Relaxed structures: HfNb2N

Biaxial strain was applied to HfNb2N in the (001) plane. Positive strain is tensile. Indices refer to the conventional cell of the ordered crystal (P4/nmm). The atoms and the rest of the lattice relaxed, so that the only stress is the imposed one.

HfNb2N (P4/nmm), relaxed in r2SCAN+SOC (our DFT code):
{"group": "P4/nmm", "origin": 2, "cell": {"a": 3.276, "c": 11.238}, "sites": [["Hf", "2c", 0.25, 0.25, 0.9], ["N", "2c", 0.25, 0.25, 0.0933], ["Nb", "2c", 0.25, 0.25, 0.2862], ["Nb", "2c", 0.25, 0.25, 0.5741]]}

HfNb2N (P4/nmm), relaxed in OFR2 (VASP):
{"group": "P4/nmm", "origin": 2, "cell": {"a": 3.25, "c": 11.21}, "sites": [["Hf", "2c", 0.25, 0.25, 0.9002], ["N", "2c", 0.25, 0.25, 0.0932], ["Nb", "2c", 0.25, 0.25, 0.2861], ["Nb", "2c", 0.25, 0.25, 0.5737]]}

HfNb2N (P4/nmm), +1% biaxial strain in the (001) plane, relaxed in r2SCAN (our DFT code):
{"group": "P4/nmm", "origin": 2, "cell": {"a": 3.309, "c": 11.139}, "sites": [["Hf", "2c", 0.25, 0.25, 0.8989], ["N", "2c", 0.25, 0.25, 0.0935], ["Nb", "2c", 0.25, 0.25, 0.287], ["Nb", "2c", 0.25, 0.25, 0.5751]]}

HfNb2N (P4/nmm), +1% biaxial strain in the (001) plane, relaxed in PBEsol (our DFT code):
{"group": "P4/nmm", "origin": 2, "cell": {"a": 3.277, "c": 11.1}, "sites": [["Hf", "2c", 0.25, 0.25, 0.8999], ["N", "2c", 0.25, 0.25, 0.0948], ["Nb", "2c", 0.25, 0.25, 0.2867], ["Nb", "2c", 0.25, 0.25, 0.5743]]}

HfNb2N (P4/nmm), +1% biaxial strain in the (001) plane, relaxed in r2SCAN+SOC (our DFT code):
{"group": "P4/nmm", "origin": 2, "cell": {"a": 3.309, "c": 11.133}, "sites": [["Hf", "2c", 0.25, 0.25, 0.8991], ["N", "2c", 0.25, 0.25, 0.0935], ["Nb", "2c", 0.25, 0.25, 0.2869], ["Nb", "2c", 0.25, 0.25, 0.5751]]}

HfNb2N (P4/nmm), +1% biaxial strain in the (001) plane, relaxed in OFR2 (VASP):
{"group": "P4/nmm", "origin": 2, "cell": {"a": 3.283, "c": 11.103}, "sites": [["Hf", "2c", 0.25, 0.25, 0.8993], ["N", "2c", 0.25, 0.25, 0.0936], ["Nb", "2c", 0.25, 0.25, 0.2869], ["Nb", "2c", 0.25, 0.25, 0.5747]]}

HfNb2N (P4/nmm), +1% biaxial strain in the (001) plane, relaxed in HSE06 (our DFT code):
{"group": "P4/nmm", "origin": 2, "cell": {"a": 3.316, "c": 11.029}, "sites": [["Hf", "2c", 0.25, 0.25, 0.899], ["N", "2c", 0.25, 0.25, 0.0956], ["Nb", "2c", 0.25, 0.25, 0.2883], ["Nb", "2c", 0.25, 0.25, 0.5757]]}

HfNb2N (P4/nmm), +2% biaxial strain in the (001) plane, relaxed in r2SCAN (our DFT code):
{"group": "P4/nmm", "origin": 2, "cell": {"a": 3.342, "c": 11.032}, "sites": [["Hf", "2c", 0.25, 0.25, 0.8979], ["N", "2c", 0.25, 0.25, 0.0938], ["Nb", "2c", 0.25, 0.25, 0.2879], ["Nb", "2c", 0.25, 0.25, 0.5761]]}

HfNb2N (P4/nmm), +2% biaxial strain in the (001) plane, relaxed in PBEsol (our DFT code):
{"group": "P4/nmm", "origin": 2, "cell": {"a": 3.309, "c": 10.999}, "sites": [["Hf", "2c", 0.25, 0.25, 0.899], ["N", "2c", 0.25, 0.25, 0.0951], ["Nb", "2c", 0.25, 0.25, 0.2876], ["Nb", "2c", 0.25, 0.25, 0.5752]]}

HfNb2N (P4/nmm), +2% biaxial strain in the (001) plane, relaxed in r2SCAN+SOC (our DFT code):
{"group": "P4/nmm", "origin": 2, "cell": {"a": 3.342, "c": 11.028}, "sites": [["Hf", "2c", 0.25, 0.25, 0.898], ["N", "2c", 0.25, 0.25, 0.0938], ["Nb", "2c", 0.25, 0.25, 0.2877], ["Nb", "2c", 0.25, 0.25, 0.5761]]}

HfNb2N (P4/nmm), +2% biaxial strain in the (001) plane, relaxed in OFR2 (VASP):
{"group": "P4/nmm", "origin": 2, "cell": {"a": 3.316, "c": 10.999}, "sites": [["Hf", "2c", 0.25, 0.25, 0.8983], ["N", "2c", 0.25, 0.25, 0.0938], ["Nb", "2c", 0.25, 0.25, 0.2877], ["Nb", "2c", 0.25, 0.25, 0.5757]]}

HfNb2N (P4/nmm), +2% biaxial strain in the (001) plane, relaxed in HSE06 (our DFT code):
{"group": "P4/nmm", "origin": 2, "cell": {"a": 3.349, "c": 10.931}, "sites": [["Hf", "2c", 0.25, 0.25, 0.898], ["N", "2c", 0.25, 0.25, 0.0958], ["Nb", "2c", 0.25, 0.25, 0.289], ["Nb", "2c", 0.25, 0.25, 0.5764]]}

HfNb2N (P4/nmm), +3% biaxial strain in the (001) plane, relaxed in r2SCAN (our DFT code) (doubtful):
{"group": "P4/nmm", "origin": 2, "cell": {"a": 3.374, "c": 10.929}, "sites": [["Hf", "2c", 0.25, 0.25, 0.8969], ["N", "2c", 0.25, 0.25, 0.094], ["Nb", "2c", 0.25, 0.25, 0.2888], ["Nb", "2c", 0.25, 0.25, 0.5769]]}

HfNb2N (P4/nmm), +3% biaxial strain in the (001) plane, relaxed in PBEsol (our DFT code):
{"group": "P4/nmm", "origin": 2, "cell": {"a": 3.342, "c": 10.903}, "sites": [["Hf", "2c", 0.25, 0.25, 0.898], ["N", "2c", 0.25, 0.25, 0.0954], ["Nb", "2c", 0.25, 0.25, 0.2885], ["Nb", "2c", 0.25, 0.25, 0.576]]}

HfNb2N (P4/nmm), +3% biaxial strain in the (001) plane, relaxed in r2SCAN+SOC (our DFT code):
{"group": "P4/nmm", "origin": 2, "cell": {"a": 3.375, "c": 10.924}, "sites": [["Hf", "2c", 0.25, 0.25, 0.897], ["N", "2c", 0.25, 0.25, 0.094], ["Nb", "2c", 0.25, 0.25, 0.2887], ["Nb", "2c", 0.25, 0.25, 0.5769]]}

HfNb2N (P4/nmm), +3% biaxial strain in the (001) plane, relaxed in OFR2 (VASP):
{"group": "P4/nmm", "origin": 2, "cell": {"a": 3.348, "c": 10.899}, "sites": [["Hf", "2c", 0.25, 0.25, 0.8973], ["N", "2c", 0.25, 0.25, 0.094], ["Nb", "2c", 0.25, 0.25, 0.2886], ["Nb", "2c", 0.25, 0.25, 0.5765]]}

HfNb2N (P4/nmm), +3% biaxial strain in the (001) plane, relaxed in HSE06 (our DFT code):
{"group": "P4/nmm", "origin": 2, "cell": {"a": 3.382, "c": 10.84}, "sites": [["Hf", "2c", 0.25, 0.25, 0.8971], ["N", "2c", 0.25, 0.25, 0.0959], ["Nb", "2c", 0.25, 0.25, 0.2897], ["Nb", "2c", 0.25, 0.25, 0.577]]}

HfNb2N (P4/nmm), +3% biaxial strain in the (001) plane, other dimensions held, relaxed in r2SCAN (our DFT code):
{"group": "P4/nmm", "origin": 2, "cell": {"a": 3.374, "c": 11.244}, "sites": [["Hf", "2c", 0.25, 0.25, 0.8997], ["N", "2c", 0.25, 0.25, 0.0936], ["Nb", "2c", 0.25, 0.25, 0.2865], ["Nb", "2c", 0.25, 0.25, 0.5758]]}

HfNb2N (P4/nmm), +3% biaxial strain in the (001) plane, other dimensions held, relaxed in PBEsol (our DFT code):
{"group": "P4/nmm", "origin": 2, "cell": {"a": 3.342, "c": 11.205}, "sites": [["Hf", "2c", 0.25, 0.25, 0.9009], ["N", "2c", 0.25, 0.25, 0.0952], ["Nb", "2c", 0.25, 0.25, 0.2863], ["Nb", "2c", 0.25, 0.25, 0.5749]]}

HfNb2N (P4/nmm), +3% biaxial strain in the (001) plane, other dimensions held, relaxed in r2SCAN+SOC (our DFT code):
{"group": "P4/nmm", "origin": 2, "cell": {"a": 3.375, "c": 11.239}, "sites": [["Hf", "2c", 0.25, 0.25, 0.8999], ["N", "2c", 0.25, 0.25, 0.0936], ["Nb", "2c", 0.25, 0.25, 0.2864], ["Nb", "2c", 0.25, 0.25, 0.5758]]}

HfNb2N (P4/nmm), +3% biaxial strain in the (001) plane, other dimensions held, relaxed in OFR2 (VASP):
{"group": "P4/nmm", "origin": 2, "cell": {"a": 3.348, "c": 11.21}, "sites": [["Hf", "2c", 0.25, 0.25, 0.9003], ["N", "2c", 0.25, 0.25, 0.0938], ["Nb", "2c", 0.25, 0.25, 0.2864], ["Nb", "2c", 0.25, 0.25, 0.5754]]}

HfNb2N (P4/nmm), +3% biaxial strain in the (001) plane, other dimensions held, relaxed in HSE06 (our DFT code):
{"group": "P4/nmm", "origin": 2, "cell": {"a": 3.382, "c": 11.145}, "sites": [["Hf", "2c", 0.25, 0.25, 0.8999], ["N", "2c", 0.25, 0.25, 0.0959], ["Nb", "2c", 0.25, 0.25, 0.2877], ["Nb", "2c", 0.25, 0.25, 0.5763]]}
